Relaxed structures: SnGe3Se4

In SnGe3Se4, every Ge atom was replaced by Zn, Cd or Hg. Each began in the structure of SnGe3Se4, and the atoms and the lattice relaxed within its symmetry.

SnGe3Se4 (I4/mmm), unstable to distortion according to a learned potential, relaxed in r2SCAN (VASP):
{"group": "I4/mmm", "cell": {"a": 5.731, "c": 11.439}, "sites": [["Ge", "2b", 0, 0, 0.5], ["Ge", "4d", 0, 0.5, 0.25], ["Se", "4c", 0, 0.5, 0], ["Se", "4e", 0, 0, 0.2569], ["Sn", "2a", 0, 0, 0]]}

SnGe3Se4 (I4/mmm), unstable to distortion according to a learned potential, relaxed in PBEsol (VASP):
{"group": "I4/mmm", "cell": {"a": 5.673, "c": 11.328}, "sites": [["Ge", "2b", 0, 0, 0.5], ["Ge", "4d", 0, 0.5, 0.25], ["Se", "4c", 0, 0.5, 0], ["Se", "4e", 0, 0, 0.2571], ["Sn", "2a", 0, 0, 0]]}

SnZn3Se4 (I4/mmm), unstable to distortion according to a learned potential, relaxed in PBEsol (VASP):
{"group": "I4/mmm", "cell": {"a": 5.485, "c": 10.772}, "sites": [["Se", "4c", 0, 0.5, 0], ["Se", "4e", 0, 0, 0.262], ["Sn", "2a", 0, 0, 0], ["Zn", "2b", 0, 0, 0.5], ["Zn", "4d", 0, 0.5, 0.25]]}

SnCd3Se4 (I4/mmm), relaxed in PBEsol (VASP):
{"group": "I4/mmm", "cell": {"a": 5.72, "c": 11.377}, "sites": [["Cd", "2b", 0, 0, 0.5], ["Cd", "4d", 0, 0.5, 0.25], ["Se", "4c", 0, 0.5, 0], ["Se", "4e", 0, 0, 0.2556], ["Sn", "2a", 0, 0, 0]]}

SnHg3Se4 (I4/mmm), unstable to distortion according to a learned potential, relaxed in PBEsol (VASP):
{"group": "I4/mmm", "cell": {"a": 5.727, "c": 11.469}, "sites": [["Hg", "2b", 0, 0, 0.5], ["Hg", "4d", 0, 0.5, 0.25], ["Se", "4c", 0, 0.5, 0], ["Se", "4e", 0, 0, 0.2483], ["Sn", "2a", 0, 0, 0]]}

SnCd3Se4 (I4/mmm), held on the lattice of SnGe3Se4, relaxed in r2SCAN (VASP):
{"group": "I4/mmm", "cell": {"a": 5.731, "c": 11.443}, "sites": [["Cd", "2b", 0, 0, 0.5], ["Cd", "4d", 0, 0.5, 0.25], ["Se", "4c", 0, 0.5, 0], ["Se", "4e", 0, 0, 0.256], ["Sn", "2a", 0, 0, 0]]}

SnCd3Se4 (I4/mmm), held on the lattice of SnGe3Se4, relaxed in PBEsol (VASP):
{"group": "I4/mmm", "cell": {"a": 5.673, "c": 11.333}, "sites": [["Cd", "2b", 0, 0, 0.5], ["Cd", "4d", 0, 0.5, 0.25], ["Se", "4c", 0, 0.5, 0], ["Se", "4e", 0, 0, 0.2552], ["Sn", "2a", 0, 0, 0]]}
